Relaxed structures: Sn2SSe3

In Sn2SSe3, one Se atom in 12 (site 5 of 6) was replaced by P, As or Te. All runs used one cell of 24 atoms, in which the atoms and the lattice relaxed.

Sn2SSe3 (P1), relaxed in r2SCAN+D3(BJ):
24
Lattice="-1.6262 3.7868 6.3482 1.6249 3.7872 -6.3487 -12.7629 -1.8917 0.1043" pbc="T T T"
Sn -11.107 1.896 -6.224
Se -0.431 3.787 -4.631
Se -3.871 3.788 -3.247
Se -7.209 1.894 -2.986
Se -10.662 1.895 -1.623
Sn -5.961 0.001 -1.517
Sn -5.961 3.788 -1.518
Se -1.229 1.893 -1.437
Se -1.23 5.68 -1.437
S -4.842 1.895 -0.115
S -4.843 5.682 -0.115
Sn -12.733 1.895 0.124
Se -8.029 0.001 0.203
Se -8.03 3.788 0.203
S -11.625 0.002 1.532
S -11.626 3.789 1.532
Sn -6.757 1.894 1.636
Sn -6.758 5.681 1.635
Se -2.057 3.787 1.718
Se -5.497 3.788 3.101
Sn -13.559 0.002 3.266
Sn -13.56 3.789 3.266
Se -8.834 1.894 3.363
Se -12.288 1.895 4.726

Sn2SSe3 (P1), relaxed in rVV10:
24
Lattice="-1.667 3.8896 6.52 1.6627 3.8896 -6.521 -12.4647 -1.9381 0.2624" pbc="T T T"
Sn -10.761 1.951 -6.234
Se -0.441 3.889 -4.764
Se -3.66 3.894 -3.255
Se -7.077 1.948 -2.993
Sn -5.809 0.004 -1.482
Se -1.257 1.944 -1.464
Se -10.316 1.952 -1.521
Sn -5.811 3.893 -1.483
Se -1.259 5.833 -1.464
S -4.666 1.949 -0.048
S -4.668 5.838 -0.048
Se -7.916 0.003 0.295
Sn -12.426 1.951 0.287
Se -7.918 3.893 0.295
S -11.306 0.007 1.734
S -11.308 3.897 1.733
Sn -6.609 1.949 1.757
Se -2.105 3.889 1.757
Sn -6.611 5.838 1.757
Se -5.325 3.894 3.266
Sn -13.29 0.007 3.505
Se -8.742 1.948 3.527
Sn -13.292 3.896 3.505
Se -11.98 1.952 4.999

Sn2SSe3 (P1), relaxed in HSE06+D3(BJ):
24
Lattice="-1.6075 3.7462 6.2771 1.6038 3.7436 -6.2765 -12.2639 -1.8667 0.1904" pbc="T T T"
Sn -10.62 1.877 -6.063
Se -0.438 3.743 -4.587
Se -3.644 3.748 -3.162
Se -6.959 1.874 -2.914
Sn -5.718 0.003 -1.458
Se -10.183 1.879 -1.52
Sn -5.72 3.748 -1.458
Se -1.224 1.871 -1.414
Se -1.225 5.616 -1.414
S -4.604 1.876 -0.071
S -4.606 5.621 -0.07
Se -7.769 0.002 0.245
Sn -12.226 1.878 0.214
Se -7.771 3.747 0.246
S -11.13 0.007 1.61
S -11.132 3.752 1.61
Sn -6.5 1.876 1.662
Se -2.043 3.744 1.689
Sn -6.502 5.621 1.662
Se -5.25 3.749 3.114
Sn -13.059 0.006 3.316
Sn -13.061 3.751 3.316
Se -8.565 1.875 3.363
Se -11.789 1.88 4.757

P substituting for Se (site 5 of 6) in Sn2SSe3 (P1), 1 in 12, relaxed in r2SCAN+D3(BJ):
24
Lattice="-1.6075 3.8084 6.3909 1.603 3.8114 -6.3939 -12.2304 -1.8985 0.2101" pbc="T T T"
Sn -4.775 1.942 -4.653
Se -0.512 3.803 -4.645
P -3.705 3.827 -3.236
Se -6.906 1.917 -2.929
Se -10.172 1.912 -1.559
Sn -5.705 0.009 -1.465
Se -1.273 1.935 -1.479
Sn -5.599 3.817 -1.455
Se -1.285 5.674 -1.48
S -4.532 1.881 -0.069
S -4.533 5.755 -0.073
Sn -12.231 1.906 0.214
Se -7.723 0.007 0.278
Se -7.634 3.821 0.31
S -11.154 -0.022 1.606
S -11.147 3.828 1.609
Sn -6.389 1.89 1.734
Se -2.071 3.809 1.721
Sn -0.826 1.897 3.16
Se -5.205 3.816 3.224
Sn -0.817 5.711 3.164
Se -8.521 1.907 3.467
Se -11.808 1.9 4.847
Sn -1.667 3.801 6.378

P substituting for Se (site 5 of 6) in Sn2SSe3 (P1), 1 in 12, relaxed in rVV10:
24
Lattice="-1.6461 3.9167 6.575 1.6388 3.9245 -6.5815 -11.9525 -1.9491 0.3578" pbc="T T T"
Se -0.555 3.916 -4.768
Sn -4.589 2.012 -4.712
P -3.458 3.937 -3.25
Se -6.772 1.979 -2.943
Se -9.847 1.979 -1.473
Se -1.321 2.012 -1.535
Se -1.34 5.818 -1.535
Sn -5.564 0.011 -1.434
Sn -5.432 3.93 -1.437
S -4.354 1.93 -0.004
S -4.36 5.931 -0.01
Se -7.613 0.013 0.376
Sn -11.952 1.966 0.359
Se -7.502 3.932 0.399
S -10.878 -0.028 1.791
S -10.867 3.947 1.788
Se -2.125 3.925 1.763
Sn -6.234 1.933 1.864
Sn -0.864 1.952 3.245
Sn -0.847 5.879 3.248
Se -5.038 3.928 3.392
Se -8.425 1.96 3.636
Se -11.539 1.956 5.123
Sn -1.731 3.909 6.558

P substituting for Se (site 5 of 6) in Sn2SSe3 (P1), 1 in 12, relaxed in HSE06+D3(BJ):
24
Lattice="-1.5993 3.7634 6.3188 1.5434 3.7648 -6.3337 -11.7496 -1.7932 0.2636" pbc="T T T"
Sn -4.548 1.967 -4.574
Se -0.602 3.741 -4.597
P -3.447 3.845 -3.159
Se -6.657 1.965 -2.877
Se -1.302 1.923 -1.472
Se -9.742 1.971 -1.51
Se -1.37 5.563 -1.496
Sn -5.476 0.063 -1.422
Sn -5.368 3.83 -1.405
S -4.311 1.907 -0.039
S -4.326 5.748 -0.048
Se -7.465 0.051 0.323
Sn -11.77 1.956 0.258
Se -7.392 3.823 0.338
S -10.717 0.036 1.634
S -10.729 3.87 1.63
Se -2.086 3.758 1.679
Sn -6.143 1.908 1.757
Sn -0.858 1.861 3.112
Sn -0.855 5.633 3.119
Se -4.976 3.82 3.222
Se -8.258 1.922 3.455
Se -11.367 1.94 4.837
Sn -1.696 3.749 6.288

As substituting for Se (site 5 of 6) in Sn2SSe3 (P1), 1 in 12, relaxed in r2SCAN+D3(BJ):
24
Lattice="-1.6075 3.758 6.399 1.6065 3.7604 -6.4008 -12.6362 -1.8787 0.1122" pbc="T T T"
Sn -11.027 1.883 -6.279
Sn -5.075 1.92 -4.743
Se -0.483 3.759 -4.676
As -3.739 3.759 -3.221
Se -7.147 1.866 -2.984
Se -10.57 1.888 -1.653
Sn -5.88 -0.002 -1.515
Se -1.267 1.888 -1.461
Sn -5.795 3.757 -1.509
Se -1.276 5.635 -1.459
S -4.753 1.839 -0.082
S -4.755 5.676 -0.081
Sn -12.629 1.883 0.12
Se -7.989 0 0.172
Se -7.887 3.757 0.213
S -11.525 0 1.534
S -11.521 3.763 1.529
Sn -6.675 1.839 1.656
Se -2.077 3.765 1.718
Se -5.393 3.76 3.146
Sn -0.828 1.88 3.17
Sn -0.815 5.641 3.171
Se -8.75 1.888 3.414
Se -12.181 1.875 4.745

As substituting for Se (site 5 of 6) in Sn2SSe3 (P1), 1 in 12, relaxed in rVV10 (doubtful: it relaxed to a cell whose proportions differ from the given one's by over 8%):
24
Lattice="-1.6575 3.9365 6.6061 1.6547 3.9463 -6.6126 -11.9163 -1.9668 0.3946" pbc="T T T"
Se -0.549 3.939 -4.794
Sn -4.565 2.005 -4.725
As -3.3 3.96 -3.211
Se -6.74 1.987 -2.933
Se -9.822 1.98 -1.454
Se -1.325 2.024 -1.548
Se -1.34 5.85 -1.546
Sn -5.543 0.006 -1.42
Sn -5.42 3.945 -1.401
S -4.342 1.934 0.015
Sn -0.01 3.935 -0.006
S -4.346 5.961 0.009
Se -7.591 0.01 0.401
Se -7.489 3.953 0.423
S -10.856 -0.031 1.828
Se -2.132 3.944 1.77
S -10.841 3.952 1.829
Sn -6.225 1.96 1.877
Sn -0.878 1.961 3.253
Sn -0.862 5.91 3.255
Se -5.03 3.945 3.43
Se -8.406 1.96 3.676
Se -11.518 1.96 5.162
Sn -1.72 3.926 6.592

As substituting for Se (site 5 of 6) in Sn2SSe3 (P1), 1 in 12, relaxed in HSE06+D3(BJ):
24
Lattice="-1.5886 3.7617 6.3419 1.5945 3.7571 -6.3378 -11.8223 -1.8903 0.284" pbc="T T T"
Sn -4.608 1.895 -4.583
Se -0.508 3.759 -4.624
As -3.341 3.745 -3.119
Se -6.707 1.874 -2.871
Se -9.784 1.882 -1.468
Se -1.275 1.912 -1.465
Se -1.27 5.616 -1.452
Sn -5.51 -0.011 -1.418
Sn -5.386 3.745 -1.403
Sn -0.028 0.005 0
S -4.347 1.831 -0.021
S -4.349 5.669 -0.024
Se -7.534 -0.013 0.301
Sn -11.813 1.878 0.292
Se -7.425 3.749 0.336
S -10.746 -0.013 1.687
Sn -6.204 1.838 1.748
S -10.732 3.769 1.689
Se -2.057 3.773 1.7
Sn -0.831 1.885 3.135
Sn -0.814 5.652 3.141
Se -5.011 3.745 3.238
Se -8.306 1.857 3.47
Se -11.391 1.873 4.878

Te substituting for Se (site 5 of 6) in Sn2SSe3 (P1), 1 in 12, relaxed in r2SCAN+D3(BJ):
24
Lattice="-1.634 3.8075 6.3749 1.6327 3.8074 -6.3752 -12.885 -1.9022 0.0893" pbc="T T T"
Sn -11.16 1.905 -6.254
Se -0.376 3.807 -4.657
Te -3.749 3.808 -3.222
Se -7.316 1.905 -3.012
Se -10.763 1.905 -1.645
Sn -6.071 0.001 -1.539
Sn -6.075 3.809 -1.526
Se -1.186 1.887 -1.429
Se -1.187 5.727 -1.429
S -4.965 1.906 -0.13
S -4.965 5.711 -0.13
Sn -12.83 1.905 0.113
Se -8.143 0.001 0.187
Se -8.147 3.808 0.186
S -11.718 0.012 1.529
S -11.718 3.799 1.529
Sn -6.873 1.917 1.617
Sn -6.876 5.7 1.617
Se -2.031 3.807 1.732
Se -5.621 3.809 3.092
Sn -13.654 0.004 3.266
Sn -13.654 3.807 3.266
Se -8.947 1.904 3.362
Se -12.378 1.905 4.723

Te substituting for Se (site 5 of 6) in Sn2SSe3 (P1), 1 in 12, relaxed in rVV10:
24
Lattice="-1.6728 3.9118 6.5484 1.6661 3.9119 -6.5501 -12.5524 -1.945 0.25" pbc="T T T"
Sn -10.766 1.966 -6.257
Se -0.39 3.91 -4.803
Te -3.522 3.919 -3.232
Se -7.167 1.96 -3.018
Sn -5.895 0.006 -1.504
Se -10.395 1.966 -1.543
Sn -5.906 3.919 -1.489
Se -1.222 1.926 -1.449
Se -1.225 5.893 -1.449
S -4.767 1.964 -0.062
S -4.77 5.875 -0.061
Se -8.011 0.007 0.276
Sn -12.502 1.965 0.278
Se -8.017 3.917 0.278
S -11.366 0.028 1.739
Sn -6.705 1.977 1.738
S -11.37 3.904 1.738
Sn -6.712 5.861 1.736
Se -2.092 3.909 1.771
Se -5.426 3.922 3.256
Sn -13.359 0.012 3.508
Se -8.83 1.962 3.53
Sn -13.364 3.918 3.506
Se -12.034 1.966 4.99

Te substituting for Se (site 5 of 6) in Sn2SSe3 (P1), 1 in 12, relaxed in HSE06+D3(BJ):
24
Lattice="-1.6106 3.7652 6.3042 1.6064 3.763 -6.304 -12.3538 -1.8756 0.1739" pbc="T T T"
Sn -10.639 1.887 -6.09
Se -0.392 3.761 -4.622
Te -3.51 3.767 -3.143
Se -7.043 1.882 -2.939
Sn -5.795 0.003 -1.48
Se -10.268 1.888 -1.545
Sn -5.811 3.768 -1.469
Se -1.191 1.856 -1.4
Se -1.195 5.67 -1.398
S -4.698 1.889 -0.087
S -4.7 5.649 -0.085
Se -7.856 0.004 0.224
Sn -12.307 1.888 0.201
Se -7.865 3.767 0.226
S -11.198 0.023 1.609
Sn -6.593 1.898 1.641
S -11.2 3.756 1.609
Sn -6.598 5.639 1.641
Se -2.032 3.763 1.704
Se -5.343 3.77 3.101
Sn -13.135 0.009 3.315
Sn -13.136 3.768 3.314
Se -8.647 1.888 3.364
Se -11.849 1.889 4.747
